Relaxed structures: Hf2Zn3In

One point defect at a time was put into Hf2Zn3In: Zn vacancy (next to 6 Hf, 1 In and 4 Zn); Hf vacancy (next to 2 Hf, 4 In and 8 Zn); Hf vacancy (next to 2 Hf, 2 In and 10 Zn). The perfect cell has 36 atoms. Its lattice was held, and the atoms relaxed.

Hf2Zn3In (Fmmm), relaxed in r2SCAN:
{"group": "Fmmm", "cell": {"a": 6.321, "b": 8.83, "c": 15.291}, "sites": [["Hf", "8f", 0.25, 0.25, 0.25], ["Hf", "8g", 0.2442, 0, 0], ["In", "8i", 0, 0, 0.3342], ["Zn", "8i", 0, 0, 0.1618], ["Zn", "16m", 0, 0.2427, 0.0805]]}

Hf2Zn3In (Fmmm), relaxed in PBEsol:
{"group": "Fmmm", "cell": {"a": 6.264, "b": 8.785, "c": 15.209}, "sites": [["Hf", "8f", 0.25, 0.25, 0.25], ["Hf", "8g", 0.2441, 0, 0], ["In", "8i", 0, 0, 0.3342], ["Zn", "8i", 0, 0, 0.1619], ["Zn", "16m", 0, 0.2428, 0.0805]]}

A neutral Zn vacancy (next to 6 Hf, 1 In and 4 Zn) in Hf2Zn3In (Fmmm), 36-atom cell, relaxed in r2SCAN:
35
Lattice="0 4.4151 -7.6455 0 4.4151 7.6455 9.4808 -4.4151 0" pbc="T T T"
In 3.16 4.235 -5.211
Zn 0.103 4.39 -5.185
Hf 7.915 2.215 -3.856
Hf 1.581 2.223 -3.731
Hf 4.739 2.223 -3.731
Zn 6.365 -0.01 -2.478
In 9.417 0.013 -2.538
Zn 3.16 4.453 -2.501
Zn 6.181 -2.141 -1.207
Zn 0.031 2.149 -1.229
Zn 6.289 2.149 -1.229
Zn 3.16 2.255 -1.224
Zn 0.139 6.689 -1.207
Zn 3.16 6.571 -1.049
Hf 7.868 0.005 0.023
Hf 1.547 0.052 -0.036
Hf 4.774 0.052 -0.036
Hf 1.626 4.382 -0.043
Hf 4.695 4.382 -0.043
Hf 7.933 4.42 0.023
Zn 9.421 -2.269 1.241
Zn 6.523 -2.145 1.226
Zn 6.38 2.146 1.241
Zn 9.279 2.271 1.226
Zn 3.16 2.278 1.295
Zn 3.16 4.599 2.382
Zn 6.217 -0.025 2.46
In 0.117 4.438 2.531
In 6.203 4.438 2.531
Hf 1.601 2.155 3.818
Hf 4.72 2.155 3.818
Hf 7.887 2.215 3.789
In 6.384 0.013 5.108
In 3.16 4.36 5.07
Zn 9.436 -0.01 5.167

A neutral Zn vacancy (next to 6 Hf, 1 In and 4 Zn) in Hf2Zn3In (Fmmm), 36-atom cell, relaxed in PBEsol:
35
Lattice="0 4.3924 -7.6047 0 4.3924 7.6047 9.3967 -4.3924 0" pbc="T T T"
In 3.132 4.212 -5.185
Zn 0.097 4.369 -5.155
Hf 7.844 2.202 -3.831
Hf 1.566 2.209 -3.719
Hf 4.698 2.209 -3.719
Zn 6.307 -0.01 -2.466
In 9.337 0.011 -2.525
Zn 3.132 4.433 -2.488
Zn 6.131 -2.132 -1.204
Zn 0.039 2.139 -1.223
Zn 6.225 2.139 -1.223
Zn 3.132 2.244 -1.219
Zn 0.134 6.653 -1.204
Zn 3.132 6.541 -1.034
Hf 1.531 0.046 -0.034
Hf 4.733 0.046 -0.034
Hf 7.797 0.004 0.019
Hf 1.611 4.365 -0.038
Hf 4.654 4.365 -0.038
Hf 7.864 4.397 0.019
Zn 9.334 -2.257 1.234
Zn 6.457 -2.135 1.221
Zn 6.328 2.136 1.234
Zn 9.204 2.257 1.221
Zn 3.132 2.267 1.289
Zn 6.168 -0.023 2.449
Zn 3.132 4.587 2.366
In 0.107 4.411 2.517
In 6.158 4.411 2.517
Hf 1.585 2.147 3.796
Hf 4.679 2.147 3.796
Hf 7.817 2.202 3.773
In 3.132 4.338 5.043
In 6.324 0.011 5.08
Zn 9.354 -0.01 5.138

A neutral Hf vacancy (next to 2 Hf, 4 In and 8 Zn) in Hf2Zn3In (Fmmm), 36-atom cell, relaxed in r2SCAN:
{"group": "F222", "cell": {"a": 8.83, "b": 15.291, "c": 18.962}, "sites": [["Hf", "4d", 0.25, 0.25, 0.75], ["Hf", "8g", 0, 0, 0.0854], ["Hf", "8g", 0, 0, 0.2477], ["Hf", "8g", 0, 0, 0.4166], ["Hf", "8h", 0.25, 0.25, 0.0813], ["Hf", "8h", 0.25, 0.25, 0.5848], ["In", "8f", 0, 0.1659, 0], ["In", "16k", 0.0126, 0.1697, 0.3256], ["Zn", "8f", 0, 0.1615, 0.5], ["Zn", "16k", 0.0027, 0.16, 0.8352], ["Zn", "16k", 0.2415, 0.079, 0.1594], ["Zn", "16k", 0.2415, 0.0803, 0.4989], ["Zn", "16k", 0.2495, 0.0819, 0.8324]]}

A neutral Hf vacancy (next to 2 Hf, 4 In and 8 Zn) in Hf2Zn3In (Fmmm), 36-atom cell, relaxed in PBEsol:
{"group": "F222", "cell": {"a": 8.785, "b": 15.209, "c": 18.793}, "sites": [["Hf", "4c", 0.25, 0.25, 0.25], ["Hf", "8g", 0, 0, 0.0835], ["Hf", "8g", 0, 0, 0.2524], ["Hf", "8g", 0, 0, 0.4146], ["Hf", "8h", 0.25, 0.25, 0.0848], ["Hf", "8h", 0.25, 0.25, 0.5811], ["In", "8f", 0, 0.1659, 0.5], ["In", "16k", 0.0125, 0.1698, 0.8256], ["Zn", "8f", 0, 0.1616, 0], ["Zn", "16k", 0.0028, 0.16, 0.3355], ["Zn", "16k", 0.2414, 0.079, 0.6601], ["Zn", "16k", 0.2416, 0.0804, 0.999], ["Zn", "16k", 0.2497, 0.082, 0.3324]]}

A neutral Hf vacancy (next to 2 Hf, 2 In and 10 Zn) in Hf2Zn3In (Fmmm), 36-atom cell, relaxed in r2SCAN:
{"group": "Fmm2", "cell": {"a": 8.83, "b": 15.291, "c": 18.962}, "sites": [["Hf", "4a", 0, 0, 0.0825], ["Hf", "4a", 0, 0, 0.2504], ["Hf", "4a", 0, 0, 0.4135], ["Hf", "4a", 0, 0, 0.5848], ["Hf", "4a", 0, 0, 0.7468], ["Hf", "8b", 0.25, 0.25, 0.0821], ["Hf", "8b", 0.25, 0.25, 0.2528], ["Hf", "8b", 0.25, 0.25, 0.4171], ["In", "8c", 0, 0.1565, 0.8439], ["In", "8c", 0, 0.1652, 0.4995], ["In", "8c", 0, 0.167, 0.1674], ["Zn", "8c", 0, 0.1607, 0.9977], ["Zn", "8c", 0, 0.1614, 0.6652], ["Zn", "8c", 0, 0.1658, 0.3326], ["Zn", "16e", 0.2394, 0.0809, 0.3258], ["Zn", "16e", 0.241, 0.08, 0.0036], ["Zn", "16e", 0.2429, 0.0809, 0.6672]]}

A neutral Hf vacancy (next to 2 Hf, 2 In and 10 Zn) in Hf2Zn3In (Fmmm), 36-atom cell, relaxed in PBEsol:
{"group": "Fmm2", "cell": {"a": 8.785, "b": 15.209, "c": 18.793}, "sites": [["Hf", "4a", 0, 0, 0.0824], ["Hf", "4a", 0, 0, 0.2504], ["Hf", "4a", 0, 0, 0.4136], ["Hf", "4a", 0, 0, 0.5847], ["Hf", "4a", 0, 0, 0.7467], ["Hf", "8b", 0.25, 0.25, 0.0821], ["Hf", "8b", 0.25, 0.25, 0.2528], ["Hf", "8b", 0.25, 0.25, 0.4171], ["In", "8c", 0, 0.1566, 0.8437], ["In", "8c", 0, 0.1652, 0.4995], ["In", "8c", 0, 0.1669, 0.1673], ["Zn", "8c", 0, 0.1611, 0.9983], ["Zn", "8c", 0, 0.1615, 0.6654], ["Zn", "8c", 0, 0.166, 0.3328], ["Zn", "16e", 0.2393, 0.0809, 0.3263], ["Zn", "16e", 0.2411, 0.0801, 0.0028], ["Zn", "16e", 0.2431, 0.0809, 0.6673]]}
